Relaxed structures: Ta4NbC5

The amount of N in Ta4NbC5 was varied, by putting it in place of one C atom (next to 6 Ta) in cells of 20 and 10 atoms. In each cell the atoms and the lattice relaxed.

N substituting for C (next to 6 Ta) in Ta4NbC5 (I4/mmm), 10% N, relaxed in PBE (VASP):
20
Lattice="-3.1621 3.1621 0 -3.162 -3.162 0 1.581 1.581 11.1958" pbc="T T T"
Nb 0 0 0.011
Ta -1.581 -1.581 2.244
C -3.162 0 2.247
Ta -1.581 1.581 2.168
C 0 0 2.254
C -1.581 -1.581 4.476
Ta -3.162 0 4.483
Ta 0 0 4.486
N -1.581 1.581 4.469
Ta -1.581 -1.581 6.698
C -3.162 0 6.725
C 0 0 6.721
Ta -1.581 1.581 6.761
C -1.581 -1.581 8.948
Ta -3.162 0 8.977
Ta 0 0 8.959
C -1.581 1.581 8.951
C -3.162 0 11.191
C 0 0 11.194
Nb -1.581 1.581 11.191

N substituting for C (next to 6 Ta) in Ta4NbC5 (I4/mmm), 20% N, relaxed in PBE (VASP):
10
Lattice="0 -3.1546 0 -3.1546 0 0 1.5773 -1.5773 -11.2099" pbc="T T T"
Nb -1.577 -1.577 -11.194
Ta 0 -3.155 -9.027
C -1.577 -1.577 -8.937
N 0 -3.155 -6.743
Ta -1.577 -1.577 -6.698
Ta 0 -3.155 -4.477
C -1.577 -1.577 -4.473
C 0 -3.155 -2.251
Ta -1.577 -1.577 -2.239
C -1.577 -1.577 -0.011
